Relaxed structures: HfZrSi2

Films of HfZrSi2 with (100) faces were cut to different thicknesses. Each has the bulk's composition, and bare surfaces. Indices refer to the conventional cell of the ordered crystal (P21/m). The in-plane lattice was held at the bulk's, and all atoms relaxed.

The (100) surface of HfZrSi2 (P21/m), 5.3 Å film, relaxed in PBE:
8
Lattice="3.7985 0 0 0 6.9569 0 0 0 16.9477" pbc="T T F"
Si 0.95 3.227 6.539
Zr 2.849 1.405 6.688
Si 0.95 6.653 7.618
Hf 2.849 4.666 7.782
Hf 0.95 2.275 9.166
Si 2.849 0.287 9.329
Zr 0.95 5.536 10.26
Si 2.849 3.713 10.409

The (100) surface of HfZrSi2 (P21/m), 15.9 Å film, relaxed in PBE:
24
Lattice="3.7985 0 0 0 6.9569 0 0 0 27.5175" pbc="T T F"
Zr 2.849 1.433 6.617
Si 0.95 3.255 6.578
Si 0.95 6.674 7.599
Hf 2.849 4.664 7.848
Si 2.849 0.291 9.183
Hf 0.95 2.229 9.172
Si 2.849 3.765 10.397
Zr 0.95 5.72 10.405
Zr 2.849 1.215 11.788
Si 0.95 3.175 11.868
Si 0.95 6.631 13.015
Hf 2.849 4.682 13.1
Hf 0.95 2.226 14.417
Si 2.849 0.278 14.503
Si 2.849 3.734 15.649
Zr 0.95 5.694 15.73
Zr 2.849 1.188 17.112
Si 0.95 3.143 17.121
Hf 2.849 4.679 18.345
Si 0.95 6.617 18.334
Hf 0.95 2.244 19.669
Si 2.849 0.234 19.918
Si 2.849 3.653 20.939
Zr 0.95 5.476 20.901
